Relaxed structures: BaOsFeO6

In BaOsFeO6, every Ba atom was replaced by Ca or Sr. Each began in the structure of BaOsFeO6, and the atoms and the lattice relaxed within its symmetry.

BaOsFeO6 (P-31m), spin-polarized, relaxed in PBEsol (VASP):
{"group": "P-31m", "cell": {"a": 5.15, "c": 11.163}, "sites": [["Ba", "2e", 0, 0, 0.2271], ["Fe", "2c", "1/3", "2/3", 0], ["O", "6k", 0, 0.3777, 0.5947], ["O", "6k", 0, 0.3988, 0.0915], ["Os", "2d", "1/3", "2/3", 0.5]]}

CaOsFeO6 (P-31m), held on the lattice of BaOsFeO6, spin-polarized, relaxed in PBEsol (VASP):
{"group": "P-31m", "cell": {"a": 5.15, "c": 11.157}, "sites": [["Ca", "2e", 0, 0, 0.1964], ["Fe", "2c", "1/3", "2/3", 0], ["O", "6k", 0, 0.3769, 0.5947], ["O", "6k", 0, 0.3811, 0.0896], ["Os", "2d", "1/3", "2/3", 0.5]]}
